Relaxed structures: CuNi2I6

Sheets with different numbers of layers were taken from layered CuNi2I6, stacked as in the bulk. Each sheet stands free in vacuum, and its atoms and in-plane lattice relaxed.

A sheet of CuNi2I6 (C2/m), 1 layer, spin-polarized, not the ground state, relaxed in PBE+D3(BJ):
9
Lattice="10.3978 0.03 0 -0.7182 3.7673 0 0 0 16.1204" pbc="T T F"
I 7.307 3.345 6.406
I 4.42 0.843 6.57
I 0.808 2.106 6.56
Ni 6.684 1.274 7.999
Cu 0 0 8.06
Ni 2.996 2.523 8.121
I 8.872 1.691 9.56
I 5.26 2.955 9.55
I 2.373 0.452 9.715

A sheet of CuNi2I6 (C2/m), 2 layers, spin-polarized, not the ground state, relaxed in PBE+D3(BJ):
18
Lattice="10.392 0.028 0 -0.7185 3.7691 0 0 0 22.4862" pbc="T T F"
I 7.284 3.342 6.393
I 4.4 0.839 6.508
I 0.762 2.098 6.486
Ni 6.647 1.267 7.975
Ni 2.96 2.517 8.042
Cu 9.643 3.791 8
I 8.849 1.687 9.533
I 5.213 2.947 9.506
I 2.321 0.442 9.606
I 2.937 2.513 12.881
I 0.045 0.009 12.981
I 6.801 1.296 12.953
Ni 2.298 0.438 14.444
Ni 9.002 1.716 14.511
Cu 5.288 2.961 14.486
I 4.496 0.857 16
I 0.858 2.117 15.978
I 7.647 3.411 16.093
